Relaxed structures: ZrNbTi2O8

Biaxial strain was applied to ZrNbTi2O8 in the (010) plane. Positive strain is tensile. Indices refer to the conventional cell of the ordered crystal (C222). On the tetragonal axes of the simpler crystal in which Zr and Nb aren't told apart, (010) is of the type {001}. The atoms and the rest of the lattice relaxed, so that the only stress is the imposed one.

ZrNbTi2O8 (C222), +0.8% biaxial strain in the (010) plane, spin-polarized, relaxed in PBE (VASP):
{"group": "C222", "cell": {"a": 5.595, "b": 9.919, "c": 5.592}, "sites": [["Nb", "2c", 0, 0.5, 0.5], ["O", "4g", 0, 0.2142, 0], ["O", "4h", 0, 0.2938, 0.5], ["O", "8l", 0.2453, 0.453, 0.7428], ["Ti", "4k", 0.25, 0.25, 0.7539], ["Zr", "2a", 0, 0, 0]]}

ZrNbTi2O8 (C222), +1.6% biaxial strain in the (010) plane, spin-polarized, relaxed in PBE (VASP):
{"group": "C222", "cell": {"a": 5.639, "b": 9.812, "c": 5.637}, "sites": [["Nb", "2c", 0, 0.5, 0.5], ["O", "4g", 0, 0.2158, 0], ["O", "4h", 0, 0.2927, 0.5], ["O", "8l", 0.2455, 0.4543, 0.7427], ["Ti", "4k", 0.25, 0.25, 0.7543], ["Zr", "2a", 0, 0, 0]]}

ZrNbTi2O8 (C222), +2.4% biaxial strain in the (010) plane, spin-polarized, relaxed in PBE (VASP):
{"group": "C222", "cell": {"a": 5.684, "b": 9.718, "c": 5.681}, "sites": [["Nb", "2c", 0, 0.5, 0.5], ["O", "4g", 0, 0.2171, 0], ["O", "4h", 0, 0.2917, 0.5], ["O", "8l", 0.2456, 0.4555, 0.7427], ["Ti", "4k", 0.25, 0.25, 0.7548], ["Zr", "2a", 0, 0, 0]]}

ZrNbTi2O8 (C222), +2.4% biaxial strain in the (010) plane, other dimensions held, spin-polarized, relaxed in PBE (VASP):
{"group": "C222", "cell": {"a": 5.684, "b": 10.033, "c": 5.681}, "sites": [["Nb", "2c", 0, 0.5, 0.5], ["O", "4g", 0, 0.212, 0], ["O", "4h", 0, 0.2962, 0.5], ["O", "8l", 0.2448, 0.4523, 0.7428], ["Ti", "4k", 0.25, 0.25, 0.7545], ["Zr", "2a", 0, 0, 0]]}
